Relaxed structures: ZnIn2S4

The amount of Sn in ZnIn2S4 was varied, by putting it in place of one In atom (site 1 of 2) in cells of 35 and 14 atoms. In each cell the atoms and the lattice relaxed.

ZnIn2S4 (I-4), relaxed in PBEsol (Quantum ESPRESSO):
{"group": "I-4", "cell": {"a": 5.427, "c": 11.056}, "sites": [["In", "2b", 0, 0, 0.5], ["In", "2d", 0, 0.5, 0.75], ["S", "8g", 0.2178, 0.74, 0.1297], ["Zn", "2a", 0, 0, 0]]}

Sn substituting for In (site 1 of 2) in ZnIn2S4 (I-4), 10% Sn, spin-polarized, relaxed in r2SCAN (VASP):
{"group": "I-4", "cell": {"a": 12.344, "c": 11.21}, "sites": [["In", "2d", 0, 0.5, 0.75], ["In", "8g", 0.1013, 0.2021, 0.2481], ["In", "8g", 0.1015, 0.7006, 0.0001], ["S", "8g", 0.0412, 0.3561, 0.3736], ["S", "8g", 0.0448, 0.8351, 0.6338], ["S", "8g", 0.0555, 0.8588, 0.127], ["S", "8g", 0.0567, 0.343, 0.8725], ["S", "8g", 0.2382, 0.7567, 0.3751], ["Sn", "2b", 0, 0, 0.5], ["Zn", "2a", 0, 0, 0], ["Zn", "8g", 0.0997, 0.6976, 0.5026]]}

Sn substituting for In (site 1 of 2) in ZnIn2S4 (I-4), 10% Sn, spin-polarized, relaxed in PBEsol (Quantum ESPRESSO):
{"group": "I-4", "cell": {"a": 12.179, "c": 11.07}, "sites": [["In", "2d", 0, 0.5, 0.75], ["In", "8g", 0.101, 0.7006, 0.9997], ["In", "8g", 0.101, 0.2022, 0.2481], ["S", "8g", 0.0396, 0.36, 0.3711], ["S", "8g", 0.0411, 0.8346, 0.635], ["S", "8g", 0.0591, 0.8606, 0.1295], ["S", "8g", 0.0592, 0.3395, 0.87], ["S", "8g", 0.2369, 0.7606, 0.3722], ["Sn", "2b", 0, 0, 0.5], ["Zn", "2a", 0, 0, 0], ["Zn", "8g", 0.0996, 0.698, 0.5016]]}

Sn substituting for In (site 1 of 2) in ZnIn2S4 (I-4), 25% Sn, relaxed in r2SCAN (VASP):
14
Lattice="-2.7812 2.7563 -5.6064 2.7812 -2.7563 -5.6064 -5.6109 -5.5611 0" pbc="T T T"
Zn 0 0 -11.198
In -2.792 -5.502 -8.41
In -2.819 -0.059 -8.41
S -4.164 -3.943 -7.069
S -1.447 -1.618 -7.069
Sn 0 0 -5.66
Zn -2.805 -2.781 -5.585
S -1.558 -4.188 -4.195
S -4.053 -1.373 -4.195
S -4.087 -6.978 -4.137
S -1.524 1.417 -4.137
S -4.215 -4.285 -1.405
S -1.396 -1.276 -1.405
In -2.805 -2.781 -0.008

Sn substituting for In (site 1 of 2) in ZnIn2S4 (I-4), 25% Sn, relaxed in PBEsol (Quantum ESPRESSO):
14
Lattice="-2.7447 2.7253 -5.5456 2.7447 -2.7253 -5.5456 -5.5266 -5.4877 0" pbc="T T T"
Zn 0 0 -11.087
In -2.749 -5.431 -8.318
In -2.778 -0.056 -8.318
S -4.13 -3.857 -7.017
S -1.396 -1.631 -7.017
Sn 0 0 -5.594
Zn -2.763 -2.744 -5.522
S -3.984 -6.867 -4.07
S -1.57 -4.166 -4.122
S -3.957 -1.321 -4.122
S -1.543 1.379 -4.07
S -4.121 -4.262 -1.417
S -1.405 -1.226 -1.417
In -2.763 -2.744 -0.002
